Relaxed structures: CaZrIr2

In CaZrIr2, every Ir atom was replaced by Cu, Pd or Pt. Each began in the structure of CaZrIr2, and the atoms and the lattice relaxed within its symmetry.

CaZrIr2 (P4/mmm), relaxed in AM05 (Quantum ESPRESSO):
{"group": "P4/mmm", "cell": {"a": 3.212, "c": 7.116}, "sites": [["Ca", "1a", 0, 0, 0], ["Ir", "2h", 0.5, 0.5, 0.2817], ["Zr", "1b", 0, 0, 0.5]]}

CaZrIr2 (P4/mmm), relaxed in MS0 (VASP):
{"group": "P4/mmm", "cell": {"a": 3.231, "c": 7.195}, "sites": [["Ca", "1a", 0, 0, 0], ["Ir", "2h", 0.5, 0.5, 0.2847], ["Zr", "1b", 0, 0, 0.5]]}

CaZrIr2 (P4/mmm), relaxed in optB88-vdW (CP2K):
{"group": "P4/mmm", "cell": {"a": 3.268, "c": 7.159}, "sites": [["Ca", "1a", 0, 0, 0], ["Ir", "2h", 0.5, 0.5, 0.2807], ["Zr", "1b", 0, 0, 0.5]]}

CaZrCu2 (P4/mmm), relaxed in AM05 (Quantum ESPRESSO):
{"group": "P4/mmm", "cell": {"a": 3.333, "c": 6.831}, "sites": [["Ca", "1a", 0, 0, 0], ["Cu", "2h", 0.5, 0.5, 0.299], ["Zr", "1b", 0, 0, 0.5]]}

CaZrCu2 (P4/mmm), relaxed in MS0 (VASP):
{"group": "P4/mmm", "cell": {"a": 3.385, "c": 6.879}, "sites": [["Ca", "1a", 0, 0, 0], ["Cu", "2h", 0.5, 0.5, 0.3056], ["Zr", "1b", 0, 0, 0.5]]}

CaZrCu2 (P4/mmm), relaxed in optB88-vdW (CP2K):
{"group": "P4/mmm", "cell": {"a": 3.383, "c": 6.919}, "sites": [["Ca", "1a", 0, 0, 0], ["Cu", "2h", 0.5, 0.5, 0.2941], ["Zr", "1b", 0, 0, 0.5]]}

CaZrPd2 (P4/mmm), relaxed in PBEsol (our DFT code):
{"group": "P4/mmm", "cell": {"a": 3.359, "c": 7.106}, "sites": [["Ca", "1a", 0, 0, 0], ["Pd", "2h", 0.5, 0.5, 0.2952], ["Zr", "1b", 0, 0, 0.5]]}

CaZrPd2 (P4/mmm), relaxed in AM05 (Quantum ESPRESSO):
{"group": "P4/mmm", "cell": {"a": 3.36, "c": 7.119}, "sites": [["Ca", "1a", 0, 0, 0], ["Pd", "2h", 0.5, 0.5, 0.2955], ["Zr", "1b", 0, 0, 0.5]]}

CaZrPd2 (P4/mmm), relaxed in MS0 (VASP):
{"group": "P4/mmm", "cell": {"a": 3.387, "c": 7.2}, "sites": [["Ca", "1a", 0, 0, 0], ["Pd", "2h", 0.5, 0.5, 0.2984], ["Zr", "1b", 0, 0, 0.5]]}

CaZrPd2 (P4/mmm), relaxed in optB88-vdW (CP2K):
{"group": "P4/mmm", "cell": {"a": 3.41, "c": 7.146}, "sites": [["Ca", "1a", 0, 0, 0], ["Pd", "2h", 0.5, 0.5, 0.2921], ["Zr", "1b", 0, 0, 0.5]]}

CaZrPt2 (P4/mmm), relaxed in PBEsol (our DFT code):
{"group": "P4/mmm", "cell": {"a": 3.34, "c": 7.114}, "sites": [["Ca", "1a", 0, 0, 0], ["Pt", "2h", 0.5, 0.5, 0.292], ["Zr", "1b", 0, 0, 0.5]]}

CaZrPt2 (P4/mmm), relaxed in AM05 (Quantum ESPRESSO):
{"group": "P4/mmm", "cell": {"a": 3.339, "c": 7.123}, "sites": [["Ca", "1a", 0, 0, 0], ["Pt", "2h", 0.5, 0.5, 0.2929], ["Zr", "1b", 0, 0, 0.5]]}

CaZrPt2 (P4/mmm), relaxed in MS0 (VASP):
{"group": "P4/mmm", "cell": {"a": 3.357, "c": 7.177}, "sites": [["Ca", "1a", 0, 0, 0], ["Pt", "2h", 0.5, 0.5, 0.2951], ["Zr", "1b", 0, 0, 0.5]]}

CaZrPt2 (P4/mmm), relaxed in optB88-vdW (CP2K):
{"group": "P4/mmm", "cell": {"a": 3.392, "c": 7.165}, "sites": [["Ca", "1a", 0, 0, 0], ["Pt", "2h", 0.5, 0.5, 0.2899], ["Zr", "1b", 0, 0, 0.5]]}

CaZrCu2 (P4/mmm), held on the lattice of CaZrIr2, relaxed in r2SCAN (our DFT code):
{"group": "P4/mmm", "cell": {"a": 3.24, "c": 7.167}, "sites": [["Ca", "1a", 0, 0, 0], ["Cu", "2h", 0.5, 0.5, 0.2903], ["Zr", "1b", 0, 0, 0.5]]}

CaZrCu2 (P4/mmm), held on the lattice of CaZrIr2, relaxed in PBEsol (our DFT code):
{"group": "P4/mmm", "cell": {"a": 3.214, "c": 7.118}, "sites": [["Ca", "1a", 0, 0, 0], ["Cu", "2h", 0.5, 0.5, 0.2882], ["Zr", "1b", 0, 0, 0.5]]}

CaZrCu2 (P4/mmm), held on the lattice of CaZrIr2, relaxed in AM05 (Quantum ESPRESSO):
{"group": "P4/mmm", "cell": {"a": 3.212, "c": 7.116}, "sites": [["Ca", "1a", 0, 0, 0], ["Cu", "2h", 0.5, 0.5, 0.2887], ["Zr", "1b", 0, 0, 0.5]]}

CaZrCu2 (P4/mmm), held on the lattice of CaZrIr2, relaxed in MS0 (VASP):
{"group": "P4/mmm", "cell": {"a": 3.231, "c": 7.195}, "sites": [["Ca", "1a", 0, 0, 0], ["Cu", "2h", 0.5, 0.5, 0.2888], ["Zr", "1b", 0, 0, 0.5]]}

CaZrCu2 (P4/mmm), held on the lattice of CaZrIr2, relaxed in optB88-vdW (CP2K):
{"group": "P4/mmm", "cell": {"a": 3.268, "c": 7.159}, "sites": [["Ca", "1a", 0, 0, 0], ["Cu", "2h", 0.5, 0.5, 0.2837], ["Zr", "1b", 0, 0, 0.5]]}
